Relaxed structures: Zr3VC4

Biaxial strain was applied to Zr3VC4 in the (110) plane. Positive strain is tensile. The atoms and the rest of the lattice relaxed, so that the only stress is the imposed one.

Zr3VC4 (Pm-3m), relaxed in r2SCAN (VASP):
{"group": "Pm-3m", "cell": {"a": 4.597}, "sites": [["C", "1a", 0, 0, 0], ["C", "3c", 0, 0.5, 0.5], ["V", "1b", 0.5, 0.5, 0.5], ["Zr", "3d", 0, 0, 0.5]]}

Zr3VC4 (Pm-3m), relaxed in LDA (CP2K):
{"group": "Pm-3m", "cell": {"a": 4.52}, "sites": [["C", "1a", 0, 0, 0], ["C", "3c", 0, 0.5, 0.5], ["V", "1b", 0.5, 0.5, 0.5], ["Zr", "3d", 0, 0, 0.5]]}

Zr3VC4 (Pm-3m), -2% biaxial strain in the (110) plane, relaxed in r2SCAN (VASP):
{"group": "Cmmm", "cell": {"a": 6.371, "b": 6.571, "c": 4.505}, "sites": [["C", "2a", 0, 0, 0], ["C", "2b", 0, 0.5, 0], ["C", "4f", 0.25, 0.25, 0.5], ["V", "2d", 0, 0, 0.5], ["Zr", "2c", 0, 0.5, 0.5], ["Zr", "4e", 0.25, 0.25, 0]]}

Zr3VC4 (Pm-3m), -2% biaxial strain in the (110) plane, relaxed in PBEsol (Quantum ESPRESSO):
{"group": "Cmmm", "cell": {"a": 6.31, "b": 6.513, "c": 4.462}, "sites": [["C", "2a", 0, 0, 0], ["C", "2b", 0, 0.5, 0], ["C", "4f", 0.25, 0.25, 0.5], ["V", "2d", 0, 0, 0.5], ["Zr", "2c", 0, 0.5, 0.5], ["Zr", "4e", 0.25, 0.25, 0]]}

Zr3VC4 (Pm-3m), -2% biaxial strain in the (110) plane, relaxed in LDA (CP2K):
{"group": "Cmmm", "cell": {"a": 6.265, "b": 6.468, "c": 4.43}, "sites": [["C", "2a", 0, 0, 0], ["C", "2b", 0, 0.5, 0], ["C", "4f", 0.25, 0.25, 0.5], ["V", "2d", 0, 0, 0.5], ["Zr", "2c", 0, 0.5, 0.5], ["Zr", "4e", 0.25, 0.25, 0]]}

Zr3VC4 (Pm-3m), -1% biaxial strain in the (110) plane, relaxed in r2SCAN (VASP):
{"group": "Cmmm", "cell": {"a": 6.436, "b": 6.535, "c": 4.551}, "sites": [["C", "2a", 0, 0, 0], ["C", "2b", 0, 0.5, 0], ["C", "4f", 0.25, 0.25, 0.5], ["V", "2d", 0, 0, 0.5], ["Zr", "2c", 0, 0.5, 0.5], ["Zr", "4e", 0.25, 0.25, 0]]}

Zr3VC4 (Pm-3m), -1% biaxial strain in the (110) plane, relaxed in PBEsol (Quantum ESPRESSO):
{"group": "Cmmm", "cell": {"a": 6.375, "b": 6.475, "c": 4.508}, "sites": [["C", "2a", 0, 0, 0], ["C", "2b", 0, 0.5, 0], ["C", "4f", 0.25, 0.25, 0.5], ["V", "2d", 0, 0, 0.5], ["Zr", "2c", 0, 0.5, 0.5], ["Zr", "4e", 0.25, 0.25, 0]]}

Zr3VC4 (Pm-3m), -1% biaxial strain in the (110) plane, relaxed in LDA (CP2K):
{"group": "Cmmm", "cell": {"a": 6.329, "b": 6.429, "c": 4.475}, "sites": [["C", "2a", 0, 0, 0], ["C", "2b", 0, 0.5, 0], ["C", "4f", 0.25, 0.25, 0.5], ["V", "2d", 0, 0, 0.5], ["Zr", "2c", 0, 0.5, 0.5], ["Zr", "4e", 0.25, 0.25, 0]]}

Zr3VC4 (Pm-3m), +1% biaxial strain in the (110) plane, relaxed in r2SCAN (VASP):
{"group": "Cmmm", "cell": {"a": 6.469, "b": 6.566, "c": 4.643}, "sites": [["C", "2a", 0, 0, 0], ["C", "2b", 0, 0.5, 0], ["C", "4f", 0.25, 0.25, 0.5], ["V", "2d", 0, 0, 0.5], ["Zr", "2c", 0, 0.5, 0.5], ["Zr", "4e", 0.25, 0.25, 0]]}

Zr3VC4 (Pm-3m), +1% biaxial strain in the (110) plane, relaxed in PBEsol (Quantum ESPRESSO):
{"group": "Cmmm", "cell": {"a": 6.405, "b": 6.504, "c": 4.599}, "sites": [["C", "2a", 0, 0, 0], ["C", "2b", 0, 0.5, 0], ["C", "4f", 0.25, 0.25, 0.5], ["V", "2d", 0, 0, 0.5], ["Zr", "2c", 0, 0.5, 0.5], ["Zr", "4e", 0.25, 0.25, 0]]}

Zr3VC4 (Pm-3m), +1% biaxial strain in the (110) plane, relaxed in LDA (CP2K):
{"group": "Cmmm", "cell": {"a": 6.357, "b": 6.457, "c": 4.566}, "sites": [["C", "2a", 0, 0, 0], ["C", "2b", 0, 0.5, 0], ["C", "4f", 0.25, 0.25, 0.5], ["V", "2d", 0, 0, 0.5], ["Zr", "2c", 0, 0.5, 0.5], ["Zr", "4e", 0.25, 0.25, 0]]}

Zr3VC4 (Pm-3m), +2% biaxial strain in the (110) plane, relaxed in r2SCAN (VASP):
{"group": "Cmmm", "cell": {"a": 6.438, "b": 6.631, "c": 4.689}, "sites": [["C", "2a", 0, 0, 0], ["C", "2b", 0, 0.5, 0], ["C", "4f", 0.25, 0.25, 0.5], ["V", "2d", 0, 0, 0.5], ["Zr", "2c", 0, 0.5, 0.5], ["Zr", "4e", 0.25, 0.25, 0]]}

Zr3VC4 (Pm-3m), +2% biaxial strain in the (110) plane, relaxed in PBEsol (Quantum ESPRESSO):
{"group": "Cmmm", "cell": {"a": 6.372, "b": 6.568, "c": 4.644}, "sites": [["C", "2a", 0, 0, 0], ["C", "2b", 0, 0.5, 0], ["C", "4f", 0.25, 0.25, 0.5], ["V", "2d", 0, 0, 0.5], ["Zr", "2c", 0, 0.5, 0.5], ["Zr", "4e", 0.25, 0.25, 0]]}

Zr3VC4 (Pm-3m), +2% biaxial strain in the (110) plane, relaxed in LDA (CP2K):
{"group": "Cmmm", "cell": {"a": 6.324, "b": 6.521, "c": 4.611}, "sites": [["C", "2a", 0, 0, 0], ["C", "2b", 0, 0.5, 0], ["C", "4f", 0.25, 0.25, 0.5], ["V", "2d", 0, 0, 0.5], ["Zr", "2c", 0, 0.5, 0.5], ["Zr", "4e", 0.25, 0.25, 0]]}

Zr3VC4 (Pm-3m), +2% biaxial strain in the (110) plane, other dimensions held, relaxed in r2SCAN (VASP):
{"group": "Cmmm", "cell": {"a": 6.501, "b": 6.631, "c": 4.689}, "sites": [["C", "2a", 0, 0, 0], ["C", "2b", 0, 0.5, 0], ["C", "4f", 0.25, 0.25, 0.5], ["V", "2d", 0, 0, 0.5], ["Zr", "2c", 0, 0.5, 0.5], ["Zr", "4e", 0.25, 0.25, 0]]}

Zr3VC4 (Pm-3m), +2% biaxial strain in the (110) plane, other dimensions held, relaxed in PBEsol (Quantum ESPRESSO):
{"group": "Cmmm", "cell": {"a": 6.439, "b": 6.568, "c": 4.644}, "sites": [["C", "2a", 0, 0, 0], ["C", "2b", 0, 0.5, 0], ["C", "4f", 0.25, 0.25, 0.5], ["V", "2d", 0, 0, 0.5], ["Zr", "2c", 0, 0.5, 0.5], ["Zr", "4e", 0.25, 0.25, 0]]}

Zr3VC4 (Pm-3m), +2% biaxial strain in the (110) plane, other dimensions held, relaxed in LDA (CP2K):
{"group": "Cmmm", "cell": {"a": 6.393, "b": 6.521, "c": 4.611}, "sites": [["C", "2a", 0, 0, 0], ["C", "2b", 0, 0.5, 0], ["C", "4f", 0.25, 0.25, 0.5], ["V", "2d", 0, 0, 0.5], ["Zr", "2c", 0, 0.5, 0.5], ["Zr", "4e", 0.25, 0.25, 0]]}
